Relaxed structures: Ti

One point defect at a time was put into pure Ti: Ti vacancy; H interstitial. The perfect cell has 36 atoms. Its lattice was held, and the atoms relaxed.

A neutral Ti vacancy in Ti (P63/mmc), 36-atom cell, relaxed in r2SCAN (VASP):
{"group": "P-6m2", "cell": {"a": 8.817, "c": 9.279}, "sites": [["Ti", "1b", 0, 0, 0.5], ["Ti", "1c", "1/3", "2/3", 0], ["Ti", "1d", "1/3", "2/3", 0.5], ["Ti", "1e", "2/3", "1/3", 0], ["Ti", "1f", "2/3", "1/3", 0.5], ["Ti", "6l", 0.3355, 0.0058, 0], ["Ti", "6m", 0.0022, 0.3338, 0.5], ["Ti", "6n", 0.1102, 0.2205, 0.2477], ["Ti", "6n", 0.1107, 0.5553, 0.2485], ["Ti", "6n", 0.4433, 0.2216, 0.252]]}

A neutral H interstitial in Ti (P63/mmc), 36-atom cell, relaxed in r2SCAN (VASP):
{"group": "P-3m1", "cell": {"a": 8.817, "c": 9.279}, "sites": [["H", "1a", 0, 0, 0], ["Ti", "6i", 0.1108, 0.5554, 0.3744], ["Ti", "6i", 0.1109, 0.2218, 0.3749], ["Ti", "6i", 0.112, 0.556, 0.8742], ["Ti", "6i", 0.1137, 0.2273, 0.875], ["Ti", "6i", 0.2223, 0.4447, 0.624], ["Ti", "6i", 0.2228, 0.4457, 0.126]]}
